Relaxed structures from a DFT study of S on As's site in InAs (F-43m)

They can include metastable forms, forms that only their symmetry keeps from distorting, and reference structures, such as a clean host or a free molecule. Many lattices were held, and may come from another functional.

A supercell with the defect (31 As, 32 In and 1 S atoms, charge +1), relaxed in r2SCAN:
64
Lattice="0 12.2627 0 -12.2627 0 0 0 0 12.2627" pbc="T T T"
In -3.079 3.065 0.001
In -0.001 6.143 0.001
In -9.198 9.184 0.001
In -6.12 12.261 0
S -10.729 1.534 1.532
As -4.598 1.533 1.532
As -7.673 4.589 1.548
As -1.522 4.589 1.516
As -10.729 7.664 1.532
As -4.598 7.666 1.532
As -7.673 10.74 1.516
As -1.522 10.74 1.548
In -3.078 -0.001 3.067
In -6.12 3.064 3.067
In -0.021 3.085 3.087
In -9.197 6.142 3.067
In -3.063 6.126 3.069
In -6.136 9.201 3.07
In -0.001 9.183 3.067
In -9.177 12.241 3.087
As -7.673 1.549 4.588
As -1.522 1.518 4.588
As -10.713 4.589 4.588
As -4.597 4.6 4.598
As -7.663 7.666 4.598
As -1.533 7.664 4.598
As -10.745 10.74 4.588
As -4.599 10.73 4.599
In -9.197 3.064 6.145
In -3.062 3.068 6.128
In -6.13 6.132 6.134
In -0.004 6.126 6.128
In -9.194 9.201 6.128
In -3.069 9.194 6.134
In -6.136 12.259 6.128
In -0.001 12.261 6.144
As -10.729 1.533 7.664
As -4.598 1.534 7.663
As -7.663 4.6 7.665
As -1.532 4.6 7.663
As -10.729 7.666 7.663
As -4.598 7.664 7.663
As -7.662 10.73 7.662
As -1.533 10.73 7.665
In -6.137 3.068 9.202
In -0.001 3.064 9.186
In -9.196 6.126 9.202
In -3.068 6.132 9.196
In -6.13 9.194 9.196
In -0.004 9.201 9.203
In -9.197 12.261 9.186
In -3.062 12.259 9.202
As -7.673 1.518 10.739
As -1.522 1.549 10.739
As -10.745 4.589 10.739
As -4.599 4.6 10.729
As -7.663 7.664 10.728
As -1.533 7.666 10.729
As -10.713 10.74 10.739
As -4.596 10.73 10.728
In -9.177 3.086 12.243
In -0.021 12.241 12.243
In -6.137 6.126 12.26
In -3.062 9.201 12.26

A supercell with the defect (107 As, 108 In and 1 S atoms, charge +1), relaxed in r2SCAN:
216
Lattice="0 18.3941 0 -18.3941 0 0 0 0 18.3941" pbc="T T T"
In -12.244 0.002 0.001
In -3.084 3.065 0.001
In -18.392 6.15 0.001
In -6.132 6.134 0
In -9.199 9.195 0
In -3.067 9.198 0.001
In -12.26 12.262 0
In -6.129 12.265 0
In -15.33 15.309 0.001
In -9.196 15.327 0
S -16.86 1.534 1.532
As -10.72 1.533 1.533
As -4.609 1.532 1.533
As -7.664 4.601 1.532
As -1.52 4.586 1.515
As -16.861 7.674 1.533
As -10.738 7.657 1.532
As -4.591 7.656 1.533
As -13.794 10.73 1.532
As -7.665 10.729 1.533
As -1.535 10.73 1.533
As -16.862 13.786 1.534
As -10.738 13.804 1.533
As -4.591 13.803 1.533
As -13.808 16.874 1.515
As -7.665 16.859 1.533
As -13.807 4.587 1.55
As -1.522 16.872 1.552
In -3.086 0 3.066
In -12.244 3.065 3.064
In -6.138 3.069 3.068
In -0.021 3.085 3.087
In -9.196 6.133 3.064
In -3.059 6.124 3.069
In -15.329 6.15 3.064
In -12.261 9.198 3.064
In -6.129 9.194 3.065
In -0.003 9.203 3.069
In -15.326 12.257 3.068
In -9.2 12.265 3.065
In -3.068 12.261 3.065
In -12.27 15.335 3.07
In -6.133 15.326 3.065
In 0 15.309 3.066
In -15.309 18.373 3.087
In -9.191 18.391 3.068
As -7.665 1.532 4.601
As -1.522 1.514 4.588
As -13.808 1.551 4.586
As -16.844 4.586 4.586
As -10.728 4.6 4.6
As -4.598 4.596 4.596
As -13.794 7.666 4.6
As -7.664 7.663 4.597
As -1.531 7.662 4.597
As -16.862 10.73 4.601
As -10.731 10.73 4.598
As -4.599 10.728 4.598
As -13.798 13.797 4.597
As -7.666 13.795 4.598
As -1.536 13.792 4.602
As -16.88 16.872 4.588
As -10.732 16.863 4.597
As -4.602 16.858 4.602
In -6.133 0 6.134
In -9.196 3.065 6.133
In -3.06 3.07 6.125
In -12.261 6.133 6.132
In -6.131 6.132 6.132
In -0.004 6.125 6.125
In -15.329 9.198 6.133
In -9.196 9.198 6.13
In -3.067 9.196 6.132
In -12.262 12.263 6.132
In -6.132 12.262 6.131
In 0.001 12.261 6.134
In -15.324 15.335 6.125
In -9.198 15.327 6.132
In -3.068 15.326 6.133
In -12.27 18.39 6.125
In 0 0 6.152
In -15.33 3.065 6.15
As -16.862 1.532 7.675
As -10.738 1.532 7.656
As -4.592 1.533 7.657
As -13.794 4.601 7.666
As -7.664 4.597 7.664
As -1.531 4.596 7.663
As -16.862 7.656 7.656
As -10.729 7.664 7.664
As -4.599 7.663 7.665
As -13.797 10.73 7.664
As -7.665 10.729 7.664
As -1.533 10.728 7.664
As -16.861 13.803 7.657
As -10.73 13.795 7.665
As -4.6 13.794 7.665
As -13.798 16.863 7.663
As -7.666 16.861 7.665
As -1.536 16.858 7.668
In -9.2 0.001 9.194
In -3.068 0 9.199
In -12.26 3.066 9.197
In -6.129 3.065 9.194
In -0.002 3.069 9.204
In -15.328 6.134 9.197
In -9.195 6.132 9.197
In -3.066 6.132 9.197
In -12.262 9.199 9.197
In -6.131 9.198 9.197
In 0.001 9.194 9.195
In -15.329 12.266 9.194
In -9.196 12.262 9.197
In -3.066 12.262 9.198
In -12.262 15.328 9.197
In -6.132 15.328 9.198
In 0.001 15.326 9.199
In -15.325 18.392 9.203
As -13.793 1.533 10.73
As -7.665 1.533 10.73
As -1.535 1.532 10.73
As -16.861 4.601 10.73
As -10.73 4.598 10.73
As -4.598 4.597 10.73
As -13.796 7.664 10.73
As -7.664 7.664 10.73
As -1.532 7.663 10.73
As -16.861 10.729 10.73
As -10.73 10.73 10.73
As -4.598 10.729 10.73
As -13.797 13.796 10.73
As -7.665 13.795 10.73
As -1.533 13.795 10.732
As -16.862 16.859 10.73
As -10.731 16.862 10.73
As -4.599 16.861 10.732
In -12.261 0.002 12.262
In -6.129 0.001 12.266
In -15.325 3.069 12.256
In -9.199 3.066 12.265
In -3.067 3.065 12.262
In -18.392 6.133 12.262
In -12.26 6.133 12.262
In -6.131 6.132 12.261
In -15.328 9.195 12.265
In -9.195 9.198 12.261
In -3.065 9.198 12.262
In -12.261 12.263 12.261
In -6.131 12.262 12.262
In 0.001 12.265 12.266
In -15.329 15.327 12.262
In -9.196 15.329 12.262
In -3.067 15.327 12.264
In -0.003 18.391 12.257
As -16.861 1.533 13.785
As -10.738 1.534 13.803
As -4.59 1.532 13.804
As -13.797 4.597 13.796
As -7.664 4.598 13.796
As -1.534 4.6 13.794
As -16.86 7.657 13.803
As -10.729 7.665 13.795
As -4.598 7.664 13.795
As -13.796 10.73 13.796
As -7.664 10.73 13.795
As -1.532 10.73 13.797
As -16.862 13.803 13.804
As -10.729 13.796 13.795
As -4.599 13.795 13.796
As -13.794 16.86 13.794
As -7.664 16.862 13.797
As -1.531 16.863 13.798
In -15.329 0.002 15.31
In -9.196 0.002 15.327
In -12.268 3.071 15.334
In -6.132 3.066 15.326
In 0.001 3.064 15.31
In -15.323 6.126 15.334
In -9.196 6.133 15.326
In -3.066 6.133 15.327
In -18.392 9.198 15.327
In -12.261 9.198 15.327
In -6.131 9.198 15.328
In -15.328 12.262 15.326
In -9.195 12.262 15.327
In -3.066 12.263 15.328
In -12.261 15.328 15.327
In -6.131 15.327 15.327
In -0.004 15.335 15.335
In -3.059 18.39 15.335
As -13.807 1.516 16.873
As -7.664 1.533 16.859
As -1.52 1.55 16.874
As -16.879 4.587 16.873
As -10.73 4.597 16.863
As -4.6 4.601 16.859
As -13.798 7.664 16.863
As -7.664 7.664 16.861
As -1.534 7.666 16.86
As -16.861 10.73 16.859
As -10.73 10.73 16.862
As -4.598 10.73 16.863
As -13.793 13.794 16.859
As -7.664 13.796 16.862
As -1.531 13.797 16.864
As -16.844 16.874 16.874
As -10.728 16.86 16.86
As -4.598 16.863 16.864
In -15.308 3.086 18.374
In -9.191 3.069 18.39
In -12.269 6.126 18.389
In -15.326 9.204 18.392
In -0.002 12.257 18.391
In -3.06 15.334 18.389
In -6.138 18.391 18.391
In -0.021 18.373 18.375

A supercell with the defect (31 As, 32 In and 1 S atoms, charge +1), relaxed in HSE06 with r2SCAN's correction to the forces for the k-mesh:
64
Lattice="0 12.2189 0 -12.2189 0 0 0 0 12.2189" pbc="T T T"
In -3.069 3.054 0.001
In -0.001 6.121 0
In -9.165 9.149 0.001
In -6.097 12.217 -0.001
S -10.691 1.528 1.527
As -4.582 1.527 1.527
As -7.645 4.573 1.542
As -1.518 4.573 1.511
As -10.691 7.636 1.527
As -4.581 7.638 1.526
As -7.646 10.701 1.51
As -1.517 10.701 1.543
In -6.097 3.054 3.056
In -0.023 3.077 3.078
In -9.163 6.12 3.056
In -3.052 6.105 3.057
In -0.001 9.149 3.056
In -6.114 9.168 3.058
In -9.143 12.195 3.078
In -3.068 12.217 3.056
As -7.646 1.544 4.572
As -1.517 1.512 4.572
As -10.675 4.573 4.573
As -4.58 4.584 4.582
As -7.635 7.639 4.582
As -1.528 7.636 4.582
As -10.707 10.701 4.572
As -4.583 10.691 4.583
In -9.165 3.053 6.124
In -3.051 3.058 6.106
In -6.108 6.111 6.112
In -0.003 6.105 6.106
In -9.161 9.168 6.106
In -3.058 9.161 6.113
In -6.113 12.216 6.106
In -0.002 12.217 6.123
As -10.691 1.527 7.637
As -4.581 1.53 7.636
As -7.636 4.584 7.638
As -1.526 4.584 7.635
As -10.691 7.638 7.636
As -4.581 7.636 7.636
As -7.634 10.691 7.635
As -1.528 10.691 7.638
In -6.114 3.058 9.169
In -0.001 3.054 9.152
In -9.163 6.105 9.169
In -3.057 6.11 9.163
In -6.107 9.161 9.162
In -0.003 9.168 9.169
In -9.163 12.217 9.153
In -3.052 12.216 9.168
As -7.645 1.513 10.7
As -1.518 1.544 10.7
As -10.707 4.573 10.701
As -4.583 4.584 10.691
As -7.635 7.636 10.69
As -1.527 7.639 10.69
As -10.675 10.701 10.701
As -4.58 10.691 10.689
In -9.143 3.076 12.198
In -6.114 6.106 12.216
In -3.051 9.168 12.216
In -0.023 12.196 12.198

A supercell with the defect (31 As, 32 In and 1 S atoms, charge +1), relaxed in PBEsol with r2SCAN's correction to the forces for the k-mesh:
64
Lattice="0 12.2452 0 -12.2452 0 0 0 0 12.2452" pbc="T T T"
In -3.075 3.06 0.001
In -0.001 6.135 0
In -9.185 9.169 0.001
S -10.713 1.532 1.53
As -4.592 1.529 1.531
As -7.661 4.583 1.546
As -1.52 4.583 1.513
As -10.715 7.653 1.531
As -4.591 7.654 1.53
As -7.662 10.724 1.513
As -1.52 10.724 1.548
In -6.11 3.06 3.062
In -0.017 3.078 3.079
In -9.183 6.134 3.062
In -3.057 6.117 3.064
In -6.128 9.189 3.064
In -0.002 9.169 3.064
In -9.167 12.227 3.079
In -3.075 12.243 3.063
As -7.663 1.548 4.582
As -1.521 1.515 4.582
As -10.696 4.583 4.582
As -4.59 4.593 4.592
As -7.652 7.655 4.592
As -1.533 7.652 4.594
As -10.73 10.724 4.582
As -4.593 10.713 4.593
In -9.184 3.059 6.137
In -3.057 3.065 6.118
In -6.122 6.123 6.123
In -0.003 6.117 6.118
In -9.181 9.188 6.119
In -3.066 9.181 6.127
In -6.128 12.243 6.118
In -0.002 12.243 6.136
As -10.715 1.529 7.653
As -4.591 1.532 7.653
As -7.652 4.594 7.654
As -1.53 4.593 7.652
As -10.714 7.654 7.653
As -4.592 7.652 7.654
As -7.65 10.714 7.651
As -1.532 10.713 7.655
In -6.128 3.065 9.189
In 0 3.06 9.172
In -9.182 6.118 9.189
In -3.062 6.124 9.183
In -6.121 9.182 9.182
In -0.003 9.189 9.19
In -9.183 12.244 9.172
In -3.057 12.243 9.189
As -7.662 1.515 10.723
As -1.521 1.548 10.724
As -10.731 4.583 10.724
As -4.592 4.594 10.713
As -7.652 7.653 10.713
As -1.53 7.656 10.713
As -10.697 10.725 10.724
As -4.589 10.714 10.712
In -9.168 3.077 12.23
In -6.128 6.118 12.242
In -3.056 9.189 12.243
In -6.11 12.244 12.244
In -0.018 12.228 12.229
